Relaxed structures: Cd2Zn5O7

The amount of N in Cd2Zn5O7 was varied, by putting it in place of one O atom (site 5 of 7) in cells of 42 and 14 atoms. In each cell the atoms and the lattice relaxed.

N substituting for O (site 5 of 7) in Cd2Zn5O7 (R3m), 4.76% N, spin-polarized, relaxed in PBE:
42
Lattice="-0.0006 5.7869 -0.0007 -5.0119 -2.8929 -0.0007 -1.667 0.9624 19.5046" pbc="T T T"
Zn -3.341 0 0.008
Zn -5.012 2.894 0.007
Zn -1.671 2.893 0.008
O -3.341 0.001 1.966
O -5.011 2.893 1.965
O -1.672 2.893 1.966
Cd -5.012 0.964 2.971
Cd -1.67 0.964 2.972
Cd -3.341 3.859 2.971
O -5.017 0.962 5.182
O -1.665 0.962 5.184
O -3.341 3.864 5.182
Zn -5.011 -0.964 5.839
Zn -1.671 4.822 5.839
Zn -3.342 1.929 5.871
O -5.01 -0.964 7.836
N -3.34 1.928 7.828
O -1.67 4.821 7.836
Zn -3.339 0.051 8.43
Zn -4.966 2.867 8.428
Zn -1.714 2.866 8.43
O -3.339 -0.011 10.442
O -5.018 2.897 10.441
O -1.66 2.897 10.442
Zn -5.004 0.967 11.059
Zn -1.674 0.966 11.06
Zn -3.339 3.85 11.059
O -5.009 0.964 13.051
O -1.669 0.964 13.052
O -3.339 3.856 13.051
Zn -5.009 -0.965 13.686
Zn -3.339 1.928 13.689
Zn -1.669 4.821 13.686
O -5.009 -0.966 15.649
O -1.668 4.821 15.649
O -3.339 1.928 15.651
Cd -3.338 -0.002 16.653
Cd -5.01 2.893 16.651
Cd -1.667 2.892 16.653
O -3.337 -0.002 18.867
O -5.008 2.892 18.866
O -1.667 2.891 18.867

N substituting for O (site 5 of 7) in Cd2Zn5O7 (R3m), 14.3% N, spin-polarized, relaxed in PBE:
14
Lattice="-1.6625 2.8796 0 1.6625 2.8796 0 -1.6625 -0.9599 -19.62" pbc="T T T"
Zn 0 1.92 -19.611
O 0 1.92 -17.661
Cd -1.663 2.88 -16.631
O -1.663 2.88 -14.437
Zn -1.663 0.96 -13.714
N -1.663 0.96 -11.736
Zn 0 1.92 -11.133
O 0 1.92 -9.1
Zn -1.663 2.88 -8.484
O -1.663 2.88 -6.489
Zn 0 3.839 -5.844
O 0 3.839 -3.884
Cd 0 1.92 -2.863
O 0 1.92 -0.657
